Computed properties of CuZnO2 (Pmc21)

This crystal was modelled from CuZnS2 (Pmc21; itself made from ZnS by substitution) by replacing S by O.

Method
Structure relaxed by PBE in the program GPAW. Also run on that structure: rSCAN (VASP). Relaxed separately: the machine-learned potential SevenNet-l3i5.

Computing times, on virtual CPUs of a shared server
Method | k-points | One run
PBE (GPAW) | 12×7×7 | 3.6 min on 8 CPUs
rSCAN (VASP) | 12×7×7 | not given
SevenNet-l3i5 | n/a | under 1 s on 1 CPU
One run is the wall time to compute the 8-atom cell from scratch, at fixed geometry with those k-points, plus any analysis of its bands, orbitals and charges, which differs between methods.

The density of states is a broadened average over interpolated bands, and can be 20% or more from the value at the Fermi level itself. PBE often misses the gap of magnetic compounds like this one. The spins were started parallel, and another order may lie lower.

Structure
The crystal is orthorhombic (Pmc21). Its primitive cell in fractional coordinates:
a, b, c = 3.236, 5.681, 5.293 Å; α, β, γ = 90°, 90°, 90°
O 0 0.3331 0.6228
O 0.5 0.1711 0.1256
O 0.5 0.8289 0.6256
O 0 0.6669 0.1228
Cu 0.5 0.1609 0.5015
Cu 0.5 0.8391 0.0015
Zn 0 0.3357 0.0001
Zn 0 0.6643 0.5001

Stability
At 0 K, SevenNet-l3i5 finds almost no stiffness against one strain.

Properties
Formation energy (eV/atom): PBE gives −0.839, SevenNet-l3i5 gives −0.857
Spin moment per atom (μB): PBE gives 0.24, rSCAN gives 0.25
Volume per atom (Å³): PBE gives 12.17, SevenNet-l3i5 gives 12.09
Density of states at E_F (states/eV per atom): PBE gives 0.73, rSCAN gives 0.53

It has no band gap in PBE, and the states at the Fermi level are mainly Cu d and O p. Local-orbital PBEsol in the program CP2K has no result, as it didn't converge within the allowed steps.